Relaxed structures: CdZn4S5

Films of CdZn4S5 with (100) faces were cut to different thicknesses. Each has the bulk's composition, and bare surfaces. Indices refer to the conventional cell of the ordered crystal (Imm2). On the cubic axes of the simpler crystal in which Zn and Cd aren't told apart, (100) is of the type {110}. The in-plane lattice was held at the bulk's, and all atoms relaxed.

CdZn4S5 (Imm2), relaxed in r2SCAN+D3(BJ):
{"group": "Imm2", "cell": {"a": 3.842, "b": 19.336, "c": 5.463}, "sites": [["Cd", "2a", 0, 0, 0.0046], ["S", "2b", 0, 0.5, 0.2103], ["S", "4d", 0, 0.108, 0.2596], ["S", "4d", 0, 0.2998, 0.2573], ["Zn", "4d", 0, 0.2033, 0.0009], ["Zn", "4d", 0, 0.3959, 0.9998]]}

The (100) surface of CdZn4S5 (Imm2), 3.8 Å film, relaxed in HSE06:
20
Lattice="5.5201 0 0 0 19.5307 0 0 0 14.9189" pbc="T T F"
S 1.54 7.651 6.171
S 1.54 11.88 6.171
S 1.771 0 6.513
S 1.544 3.838 6.474
S 1.544 15.693 6.474
Cd 2.557 9.765 6.937
Zn 2.524 5.806 7.062
Zn 2.524 13.725 7.062
Zn 2.578 1.985 7.297
Zn 2.578 17.546 7.297
Zn 5.338 7.78 7.622
Zn 5.338 11.75 7.622
Zn 5.284 3.96 7.857
Zn 5.284 15.571 7.857
Cd 5.317 0 7.982
S 4.304 5.928 8.445
S 4.531 9.765 8.406
S 4.304 13.603 8.445
S 4.3 2.115 8.748
S 4.3 17.416 8.748

The (100) surface of CdZn4S5 (Imm2), 3.8 Å film, relaxed in PBEsol:
20
Lattice="5.4544 0 0 0 19.2939 0 0 0 14.9189" pbc="T T F"
S 1.521 7.553 6.156
S 1.521 11.741 6.156
S 1.76 0 6.499
S 1.523 3.786 6.469
S 1.523 15.508 6.469
Cd 2.528 9.647 6.956
Zn 2.489 5.734 7.076
Zn 2.489 13.56 7.076
Zn 2.549 1.959 7.316
Zn 2.549 17.335 7.316
Zn 5.276 7.688 7.603
Zn 5.276 11.606 7.603
Zn 5.217 3.913 7.843
Zn 5.217 15.381 7.843
Cd 5.255 0 7.963
S 4.251 5.861 8.45
S 4.487 9.647 8.419
S 4.251 13.433 8.45
S 4.249 2.094 8.763
S 4.249 17.2 8.763

The (100) surface of CdZn4S5 (Imm2), 3.8 Å film, relaxed in r2SCAN:
20
Lattice="5.4906 0 0 0 19.4321 0 0 0 14.9189" pbc="T T F"
S 1.531 7.603 6.165
S 1.531 11.829 6.165
S 1.785 0 6.506
S 1.533 3.814 6.481
S 1.533 15.618 6.481
Cd 2.541 9.716 6.958
Zn 2.503 5.772 7.069
Zn 2.503 13.66 7.069
Zn 2.565 1.976 7.31
Zn 2.565 17.456 7.31
Zn 5.31 7.74 7.609
Zn 5.31 11.692 7.609
Zn 5.249 3.944 7.85
Zn 5.249 15.489 7.85
Cd 5.287 0 7.961
S 4.278 5.902 8.438
S 4.53 9.716 8.413
S 4.278 13.53 8.438
S 4.276 2.113 8.754
S 4.276 17.319 8.754

The (100) surface of CdZn4S5 (Imm2), 3.8 Å film, relaxed in r2SCAN+D3(BJ):
20
Lattice="5.4626 0 0 0 19.3357 0 0 0 14.9189" pbc="T T F"
S 1.519 7.567 6.149
S 1.519 11.769 6.149
S 1.778 0 6.489
S 1.519 3.793 6.468
S 1.519 15.543 6.468
Cd 2.536 9.668 6.957
Zn 2.492 5.745 7.064
Zn 2.492 13.591 7.064
Zn 2.556 1.966 7.309
Zn 2.556 17.369 7.309
Zn 5.287 7.701 7.61
Zn 5.287 11.634 7.61
Zn 5.223 3.923 7.855
Zn 5.223 15.413 7.855
Cd 5.267 0 7.961
S 4.509 9.668 8.43
S 4.25 5.875 8.451
S 4.25 13.46 8.451
S 4.25 2.101 8.77
S 4.25 17.234 8.77

The (100) surface of CdZn4S5 (Imm2), 5.8 Å film, relaxed in HSE06:
30
Lattice="5.5201 0 0 0 19.5307 0 0 0 16.8378" pbc="T T F"
S 1.578 0 6.256
S 1.397 3.866 6.414
S 1.375 7.656 6.379
S 1.375 11.874 6.379
S 1.397 15.664 6.414
Cd 2.591 9.765 6.729
Zn 2.554 1.96 6.824
Zn 2.554 17.57 6.824
Zn 2.534 5.774 6.863
Zn 2.534 13.756 6.863
Cd 0.209 0 8.419
S 4.227 2.042 8.419
Zn 0.148 3.923 8.419
S 4.256 5.841 8.419
Zn 0.193 7.745 8.419
S 4.464 9.765 8.419
Zn 0.193 11.785 8.419
S 4.256 13.689 8.419
Zn 0.148 15.608 8.419
S 4.227 17.488 8.419
Zn 2.554 1.96 10.014
Zn 2.534 5.774 9.975
Zn 2.534 13.756 9.975
Zn 2.554 17.57 10.014
Cd 2.591 9.765 10.109
S 1.397 3.866 10.424
S 1.397 15.664 10.424
S 1.375 7.656 10.459
S 1.375 11.874 10.459
S 1.578 0 10.582

The (100) surface of CdZn4S5 (Imm2), 5.8 Å film, relaxed in PBEsol:
30
Lattice="5.4544 0 0 0 19.2939 0 0 0 16.8378" pbc="T T F"
S 1.559 0 6.25
S 1.371 3.816 6.42
S 1.345 7.554 6.383
S 1.345 11.74 6.383
S 1.371 15.478 6.42
Cd 2.546 9.647 6.784
Zn 2.513 1.933 6.874
Zn 2.493 5.7 6.913
Zn 2.493 13.594 6.913
Zn 2.513 17.361 6.874
Cd 0.24 0 8.419
S 4.194 2.02 8.419
Zn 0.165 3.878 8.419
S 4.221 5.772 8.419
Zn 0.212 7.646 8.419
S 4.439 9.647 8.419
Zn 0.212 11.648 8.419
S 4.221 13.522 8.419
Zn 0.165 15.416 8.419
S 4.194 17.274 8.419
Zn 2.493 5.7 9.924
Zn 2.493 13.594 9.924
Zn 2.513 1.933 9.964
Zn 2.513 17.361 9.964
Cd 2.546 9.647 10.054
S 1.371 3.816 10.417
S 1.371 15.478 10.417
S 1.345 7.554 10.455
S 1.345 11.74 10.455
S 1.559 0 10.588

The (100) surface of CdZn4S5 (Imm2), 5.8 Å film, relaxed in r2SCAN:
30
Lattice="5.4906 0 0 0 19.4321 0 0 0 16.8378" pbc="T T F"
S 1.582 0 6.247
S 1.386 3.842 6.421
S 1.362 7.604 6.384
S 1.362 11.828 6.384
S 1.386 15.591 6.421
Zn 2.533 1.948 6.85
Cd 2.572 9.716 6.752
Zn 2.533 17.484 6.85
Zn 2.512 5.737 6.891
Zn 2.512 13.695 6.891
Cd 0.227 0 8.419
S 4.208 2.037 8.419
Zn 0.151 3.905 8.419
S 4.237 5.811 8.419
Zn 0.202 7.699 8.419
S 4.466 9.716 8.419
Zn 0.202 11.733 8.419
S 4.237 13.621 8.419
Zn 0.151 15.527 8.419
S 4.208 17.395 8.419
Zn 2.512 5.737 9.947
Zn 2.512 13.695 9.947
Zn 2.533 1.948 9.988
Zn 2.533 17.484 9.988
Cd 2.572 9.716 10.086
S 1.386 3.842 10.417
S 1.386 15.591 10.417
S 1.362 7.604 10.454
S 1.362 11.828 10.454
S 1.582 0 10.591

The (100) surface of CdZn4S5 (Imm2), 5.8 Å film, relaxed in r2SCAN+D3(BJ):
30
Lattice="5.4626 0 0 0 19.3357 0 0 0 16.8378" pbc="T T F"
S 1.568 0 6.237
S 1.371 3.823 6.415
S 1.347 7.568 6.377
S 1.347 11.768 6.377
S 1.371 15.513 6.415
Cd 2.567 9.668 6.75
Zn 2.523 1.939 6.847
Zn 2.523 17.397 6.847
Zn 2.501 5.709 6.889
Zn 2.501 13.626 6.889
Cd 0.238 0 8.419
S 4.187 2.026 8.419
Zn 0.155 3.886 8.419
S 4.215 5.784 8.419
Zn 0.208 7.661 8.419
S 4.445 9.668 8.419
Zn 0.208 11.675 8.419
S 4.215 13.551 8.419
Zn 0.155 15.45 8.419
S 4.187 17.31 8.419
Zn 2.501 5.709 9.949
Zn 2.501 13.626 9.949
Zn 2.523 1.939 9.99
Zn 2.523 17.397 9.99
Cd 2.567 9.668 10.088
S 1.371 3.823 10.422
S 1.371 15.513 10.422
S 1.347 7.568 10.461
S 1.347 11.768 10.461
S 1.568 0 10.6

The (100) surface of CdZn4S5 (Imm2), 7.7 Å film, relaxed in r2SCAN+D3(BJ):
40
Lattice="5.4626 0 0 0 19.3357 0 0 0 18.7567" pbc="T T F"
S 1.639 0 6.258
S 1.332 7.539 6.267
S 1.332 11.797 6.267
S 1.371 3.8 6.431
S 1.371 15.535 6.431
Cd 2.454 9.668 6.772
Zn 2.508 1.942 7.004
Zn 2.447 5.71 6.957
Zn 2.447 13.626 6.957
Zn 2.508 17.394 7.004
Zn 0.104 7.665 8.205
Zn 0.104 11.671 8.205
Cd 0.157 0 8.279
Zn 0.089 3.898 8.338
Zn 0.089 15.438 8.338
S 4.166 5.792 8.442
S 4.374 9.668 8.351
S 4.166 13.544 8.442
S 4.155 2.04 8.563
S 4.155 17.296 8.563
S 1.423 7.628 10.193
S 1.423 11.708 10.193
S 1.435 3.876 10.314
S 1.435 15.46 10.314
S 1.642 0 10.406
Zn 2.82 5.77 10.419
Zn 2.82 13.565 10.419
Cd 2.889 9.668 10.478
Zn 2.835 2.003 10.551
Zn 2.835 17.333 10.551
Zn 5.179 3.958 11.8
Zn 5.239 7.726 11.753
Zn 5.239 11.61 11.753
Zn 5.179 15.378 11.8
Cd 5.185 0 11.985
S 4.103 5.868 12.326
S 4.103 13.468 12.326
S 4.064 2.129 12.49
S 4.371 9.668 12.498
S 4.064 17.207 12.49
